Relaxed structures: AlCu

In AlCu, every Al atom was replaced by Ru, Ir or Pt. Each began in the structure of AlCu, and the atoms and the lattice relaxed within its symmetry.

AlCu (P-6m2), relaxed in RPBE (SIESTA):
{"group": "P-6m2", "cell": {"a": 2.79, "c": 4.152}, "sites": [["Al", "1a", 0, 0, 0], ["Cu", "1d", "1/3", "2/3", 0.5]]}

IrCu (P-6m2), relaxed in RPBE (SIESTA):
{"group": "P-6m2", "cell": {"a": 2.695, "c": 4.409}, "sites": [["Cu", "1d", "1/3", "2/3", 0.5], ["Ir", "1a", 0, 0, 0]]}

PtCu (P-6m2), relaxed in r2SCAN (our DFT code):
{"group": "P-6m2", "cell": {"a": 2.715, "c": 4.281}, "sites": [["Cu", "1d", "1/3", "2/3", 0.5], ["Pt", "1a", 0, 0, 0]]}

PtCu (P-6m2), held on the lattice of AlCu, relaxed in PBEsol (our DFT code):
{"group": "P-6m2", "cell": {"a": 2.753, "c": 4.03}, "sites": [["Cu", "1d", "1/3", "2/3", 0.5], ["Pt", "1a", 0, 0, 0]]}

PtCu (P-6m2), held on the lattice of AlCu, relaxed in r2SCAN (our DFT code):
{"group": "P-6m2", "cell": {"a": 2.751, "c": 4.047}, "sites": [["Cu", "1d", "1/3", "2/3", 0.5], ["Pt", "1a", 0, 0, 0]]}
